Crystal record: Nb6Zr2VCr3 (Cmmm)

Nb6Zr2VCr3 was derived from Nb2VMo (P4/mmm) by replacing Mo by Cr, then replacing 66.7% of the V by Zr in an ordered pattern.

PBEsol: plane-wave DFT, gave the structure
HSE06: hybrid DFT, relaxed for itself
MACE-MPA-0: machine-learned potential, relaxed for itself

Computing times, on virtual CPUs of a shared Intel Xeon server
Method | k-points | One run
PBEsol | 10×7×10 | 2 min on 2 CPUs
r2SCAN | 10×7×10 | 2.4 min on 2 CPUs
HSE06 | 10×7×10 | 2.5 min on 16 CPUs
MACE-MPA-0 | n/a | under 1 s on 1 CPU
One run is the wall time to compute the 12-atom cell from scratch, at fixed geometry with those k-points, plus any analysis of its bands, orbitals and charges, which differs between methods.

The properties listed below are for a state with no moment on Cr. HSE06 tends to make a metal's bands too wide and its moments too large, so a GGA is often nearer to measurement. The density of states is a broadened average over interpolated bands, and can be 20% or more from the value at the Fermi level itself. The k-mesh alone changes the proportions of a cell here by 1.4%, so axial ratios and single lattice constants are uncertain by about that much.

The crystal is orthorhombic (Cmmm). Its primitive cell in POSCAR format:
Nb6Zr2VCr3
1.0
-3.0824 -3.0824 0
0 0 -6.6578
6.2761 -3.1937 0
Zr V Nb Cr
2 1 6 3
Direct
0.497 0 0.9941
0.1696 0 0.3392
0.8333 0 0.6667
0.9953 0.7214 0.9906
0.3333 0.7297 0.6667
0.6714 0.7214 0.3428
0.9953 0.2786 0.9906
0.3333 0.2703 0.6667
0.6714 0.2786 0.3428
0.4985 0.5 0.997
0.8333 0.5 0.6667
0.1682 0.5 0.3363

Property | PBEsol | HSE06 | MACE-MPA-0
Formation energy (eV/atom) | 0.132 | 0.363 | 0.147
Volume per atom (Å³) | 16.19 | 16.67 | 16.94
Bulk modulus (GPa) | 166 | n/a | 153
Density of states within 0.4 eV of E_F (states/eV per atom) | 1.24 | 0.81 | n/a
Shear modulus (GPa) | 26 | n/a | 17

It has no band gap in PBEsol, and the states at the Fermi level are mainly Nb d and Cr d. It has none in HSE06 either.

At 0 K, PBEsol finds no imaginary vibration at the zone centre. In PBEsol it is unstable against its elements.